Orthorhombic LuTaN2O from first principles

LuTaN2O was derived from LaTaN2O (Pmc21) by replacing La by Lu.

We optimised the atoms and lattice with plane-wave r2SCAN in our DFT code, keeping the symmetry. We then ran the hybrid HSE06 (our DFT code) and the hybrid HISS+SOC (our DFT code) on the result. For comparison we relaxed it with PBEsol (our DFT code).

Computing times, on virtual CPUs of a shared AMD EPYC server
Method | k-points | One run
r2SCAN (our DFT code) | 7×5×5 | 60 s on 1 CPU
PBEsol (our DFT code) | 7×5×5 | 44 s on 1 CPU
rSCAN (VASP) | 7×5×5 | not given
HLE17 (VASP) | 7×5×5 | not given
HSE06 (our DFT code) | 4×3×3 | 70 s on 1 CPU
HISS+SOC (our DFT code) | 4×3×3 | 4.6 min on 2 CPUs
One run is the wall time to compute the 10-atom cell from scratch, at fixed geometry with those k-points, plus any analysis of its bands, orbitals and charges, which differs between methods. Semilocal runs correct the energies, forces and stresses of HSE06 (our DFT code) for a coarse k-mesh, and a single run's time leaves them out.

A static permittivity above about 25 can be sensitive to the pseudopotential for Ta. Programs then differ by 10 to 40%, and two that agree can share an error. HISS is a doubly range-separated hybrid on PBE, with exact exchange only at middle range. The HSE06 k-mesh is coarse, which can put its gap about 0.05 eV off.

Property | Method and value
Band gap (eV) | r2SCAN gives 1.88, HSE06 gives 2.53, PBEsol gives 1.39, HISS+SOC gives 3.05
Formation energy (eV/atom) | r2SCAN gives −2.134, PBEsol gives −1.967
Volume per atom (Å³) | r2SCAN gives 12.40, PBEsol gives 12.23
Mean static permittivity | PBEsol gives 37.4
Bulk modulus (GPa) | PBEsol gives 171
Harmonic-mean electron mass (m_e) | r2SCAN gives 0.663, HSE06 gives 0.605, PBEsol gives 0.619

In r2SCAN the gap is indirect; the valence edge is mainly N p; the conduction edge is mainly Ta d.

At 0 K, r2SCAN finds no imaginary vibration at the zone centre.

data_LuTaN2O
_symmetry_space_group_name_H-M 'Pmc21'
_symmetry_Int_Tables_number 26
_cell_length_a 3.91
_cell_length_b 5.561
_cell_length_c 5.701
_cell_angle_alpha 90
_cell_angle_beta 90
_cell_angle_gamma 90
loop_
_atom_site_label
_atom_site_fract_x
_atom_site_fract_y
_atom_site_fract_z
N1 0 0.1919 0.4222
N2 0.5 0.5678 0.2816
O1 0.5 0.0734 0.1228
Lu1 0 0.2149 0.0181
Ta1 0.5 0.2658 0.4856

Lu has 4 N at 2.31 to 2.66 and 2 O at 2.19 Å; Ta has 4 N at 1.92 to 2.04 and 2 O at 2.04 to 2.33 Å.